Relaxed structures: MgSnO2

One point defect at a time was put into MgSnO2: O vacancy (5-fold site); O interstitial; Cu interstitial. The perfect cell has 32 atoms. Its lattice was held, and the atoms relaxed.

MgSnO2 (Aem2), relaxed in r2SCAN+D3(BJ):
{"group": "Aem2", "cell": {"a": 10.157, "b": 4.36, "c": 4.88}, "sites": [["Mg", "4c", 0.0934, 0.25, 0.2933], ["O", "4c", 0.1018, 0.25, 0.7198], ["O", "4c", 0.2785, 0.25, 0.2006], ["Sn", "4c", 0.3364, 0.25, 0.7864]]}

A neutral O vacancy (5-fold site) in MgSnO2 (Aem2), 32-atom cell, relaxed in r2SCAN+D3(BJ):
31
Lattice="4.88 4.3602 0.0001 -4.88 4.3602 -0.0001 -0.0002 -4.3602 10.1566" pbc="T T T"
Sn 2.249 2.212 0.254
Sn 2.249 6.508 0.254
Sn -0.113 0 0.428
O -2.142 4.36 0.833
O 2.691 4.36 0.838
O 0.233 2.339 0.851
O 0.233 6.381 0.851
O 0.221 0 2.614
Mg 2.081 4.36 2.643
O 2.57 2.12 2.699
O -2.31 2.24 2.699
Mg -2.539 4.36 2.72
Mg -0.236 2.306 2.759
O 0.052 4.36 2.848
Mg -0.236 6.414 2.759
O 2.544 4.36 4.499
Mg -0.297 0 4.587
Mg -2.652 1.968 4.687
Mg 2.228 2.392 4.687
O 0.149 2.187 4.775
Mg 0.042 4.36 4.79
O 0.149 6.534 4.775
O 0.189 0 6.47
O -2.203 1.875 6.584
O 2.677 2.485 6.584
O 0.336 4.36 6.676
Sn 2.358 0 6.84
Sn -0.181 -2.061 7.122
Sn -0.181 2.061 7.122
Sn -2.735 0 7.626
Sn -0.286 0 10.06

A neutral O vacancy (5-fold site) in MgSnO2 (Aem2), 32-atom cell, relaxed in rVV10:
31
Lattice="5.0379 4.4972 0.0001 -5.0379 4.4972 -0.0001 -0.0002 -4.4972 10.202" pbc="T T T"
Sn 2.325 2.276 0.281
Sn 2.325 6.719 0.281
Sn -0.125 0 0.431
O -2.22 4.497 0.83
O 2.781 4.497 0.846
O 0.233 2.386 0.858
O 0.233 6.609 0.858
O 0.253 0 2.646
O 2.683 2.14 2.743
O -2.355 2.357 2.743
Mg -2.711 4.497 2.728
Mg 2.15 4.497 2.657
Mg -0.284 2.426 2.774
O 0.127 4.497 2.846
Mg -0.284 6.568 2.774
O 2.707 4.497 4.503
Mg -0.31 0 4.582
Mg -2.783 1.971 4.707
Mg 2.255 2.526 4.707
O 0.181 2.292 4.781
Mg -0.095 4.497 4.818
O 0.181 6.702 4.781
O 0.239 0 6.464
O -2.274 1.962 6.608
O 2.764 2.535 6.608
O 0.345 4.497 6.708
Sn 2.46 0 6.898
Sn -0.175 -2.114 7.113
Sn -0.175 2.114 7.113
Sn -2.815 0 7.622
Sn -0.265 0 10.182

A neutral O interstitial in MgSnO2 (Aem2), 32-atom cell, relaxed in r2SCAN+D3(BJ):
{"group": "C2", "cell": {"a": 8.72, "b": 9.76, "c": 11.053, "beta": 113.23}, "sites": [["Mg", "4c", 0.0764, 0.3257, 0.9086], ["Mg", "4c", 0.0796, 0.8326, 0.9084], ["Mg", "4c", 0.1516, 0.0823, 0.1043], ["Mg", "4c", 0.1838, 0.5713, 0.09], ["O", "2b", 0, 0.26, 0.5], ["O", "4c", 0.0085, 0.2728, 0.2719], ["O", "4c", 0.0163, 0.7812, 0.2782], ["O", "4c", 0.0498, 0.5352, 0.8894], ["O", "4c", 0.0887, 0.0384, 0.9203], ["O", "4c", 0.1754, 0.7854, 0.1001], ["O", "4c", 0.1779, 0.2944, 0.1045], ["O", "4c", 0.1984, 0.0386, 0.7166], ["O", "4c", 0.2222, 0.5223, 0.7179], ["Sn", "4c", 0.04, 0.5672, 0.3249], ["Sn", "4c", 0.0696, 0.0929, 0.3836], ["Sn", "4c", 0.1937, 0.8321, 0.6657], ["Sn", "4c", 0.2125, 0.3146, 0.6854]]}

A neutral O interstitial in MgSnO2 (Aem2), 32-atom cell, relaxed in rVV10:
{"group": "C2", "cell": {"a": 8.994, "b": 10.076, "c": 11.149, "beta": 113.79}, "sites": [["Mg", "4c", 0.0777, 0.3314, 0.9099], ["Mg", "4c", 0.0796, 0.8343, 0.9077], ["Mg", "4c", 0.1459, 0.0844, 0.1053], ["Mg", "4c", 0.1852, 0.5757, 0.0888], ["O", "2b", 0, 0.259, 0.5], ["O", "4c", 0.011, 0.2741, 0.2699], ["O", "4c", 0.0214, 0.782, 0.2798], ["O", "4c", 0.0451, 0.5329, 0.8912], ["O", "4c", 0.0904, 0.0349, 0.9218], ["O", "4c", 0.1766, 0.7832, 0.0979], ["O", "4c", 0.1792, 0.2893, 0.1038], ["O", "4c", 0.2004, 0.0368, 0.7165], ["O", "4c", 0.2213, 0.5227, 0.7181], ["Sn", "4c", 0.0422, 0.5676, 0.3238], ["Sn", "4c", 0.0649, 0.0918, 0.3785], ["Sn", "4c", 0.1958, 0.8295, 0.6689], ["Sn", "4c", 0.2109, 0.3169, 0.6861]]}

A neutral Cu interstitial in MgSnO2 (Aem2), 32-atom cell, relaxed in r2SCAN+D3(BJ):
{"group": "C2", "cell": {"a": 8.72, "b": 9.76, "c": 11.053, "beta": 113.23}, "sites": [["Cu", "2b", 0, 0.2877, 0.5], ["Mg", "4c", 0.0599, 0.3245, 0.8975], ["Mg", "4c", 0.0999, 0.8307, 0.9167], ["Mg", "4c", 0.1559, 0.09, 0.0961], ["Mg", "4c", 0.1796, 0.5627, 0.0929], ["O", "4c", 0.0022, 0.7727, 0.7302], ["O", "4c", 0.0464, 0.2722, 0.2843], ["O", "4c", 0.0558, 0.534, 0.8907], ["O", "4c", 0.0837, 0.0381, 0.9118], ["O", "4c", 0.1721, 0.2956, 0.0871], ["O", "4c", 0.1774, 0.7862, 0.1117], ["O", "4c", 0.2144, 0.0206, 0.7173], ["O", "4c", 0.2285, 0.5445, 0.7233], ["Sn", "4c", 0.0346, 0.5613, 0.3249], ["Sn", "4c", 0.0409, 0.0808, 0.3671], ["Sn", "4c", 0.1902, 0.8201, 0.6379], ["Sn", "4c", 0.2407, 0.839, 0.3118]]}

A neutral Cu interstitial in MgSnO2 (Aem2), 32-atom cell, relaxed in rVV10:
{"group": "C2", "cell": {"a": 8.994, "b": 10.076, "c": 11.149, "beta": 113.79}, "sites": [["Cu", "2b", 0, 0.2738, 0.5], ["Mg", "4c", 0.0597, 0.3283, 0.8986], ["Mg", "4c", 0.1104, 0.8376, 0.9168], ["Mg", "4c", 0.151, 0.0908, 0.0979], ["Mg", "4c", 0.1791, 0.5731, 0.0904], ["O", "4c", 0.0064, 0.7753, 0.2647], ["O", "4c", 0.0441, 0.2742, 0.2846], ["O", "4c", 0.0529, 0.5318, 0.8931], ["O", "4c", 0.085, 0.0372, 0.9137], ["O", "4c", 0.1707, 0.291, 0.0916], ["O", "4c", 0.1911, 0.7831, 0.1063], ["O", "4c", 0.2159, 0.0223, 0.7204], ["O", "4c", 0.2281, 0.5401, 0.7227], ["Sn", "4c", 0.0372, 0.5644, 0.323], ["Sn", "4c", 0.0423, 0.0771, 0.3612], ["Sn", "4c", 0.1944, 0.8196, 0.6486], ["Sn", "4c", 0.2496, 0.8342, 0.3073]]}
